Crystal record: La3InO (Pm-3m)

This crystal was built from Pr3InO (Pm-3m) by replacing Pr by La.

We optimised the atoms and lattice with plane-wave PBEsol in VASP, keeping the symmetry. For comparison we relaxed it with the machine-learned potential MACE-MPA-0 and r2SCAN+rVV10 (VASP).

Computing times, on virtual CPUs of a shared Intel Xeon server
Method | k-points | One run
PBEsol (VASP) | 8×8×8 | 1.7 min on 1 CPU
r2SCAN+rVV10 (VASP) | 8×8×8 | 95 s on 12 CPUs
HSEsol (VASP) | 5×5×5 | 5.5 min on 12 CPUs
MACE-MPA-0 | n/a | under 1 s on 1 CPU
One run is the wall time to compute the 5-atom cell from scratch, at fixed geometry with those k-points, plus any analysis of its bands, orbitals and charges, which differs between methods.

The density of states is a broadened average over interpolated bands, and can be 20% or more from the value at the Fermi level itself.

The crystal is cubic (Pm-3m). Its primitive cell in POSCAR format:
La3InO
1.0
5.0099 0 0
0 5.0099 0
0 0 5.0099
O In La
1 1 3
Direct
0.5 0.5 0.5
0 0 0
0.5 0 0.5
0.5 0.5 0
0 0.5 0.5

Property | PBEsol | MACE-MPA-0 | r2SCAN+rVV10
Formation energy (eV/atom) | −1.505 | −1.498 | n/a
Volume per atom (Å³) | 25.15 | 25.97 | 25.97
Bulk modulus (GPa) | 73 | 69 | 73
Density of states at E_F (states/eV per atom) | 0.60 | n/a | 0.57
Shear modulus (GPa) | 40 | 37 | 42
Debye temperature from elasticity (K) | 267 | 258 | 273

It has no band gap in PBEsol, and the states at the Fermi level are mainly La d and La f.

The measured lattice constant a is 5.19 Å (quoted by Ram et al., 2014), while PBEsol gives 5.010 Å.

At 0 K, MACE-MPA-0 finds no imaginary vibration in a supercell of 40 atoms.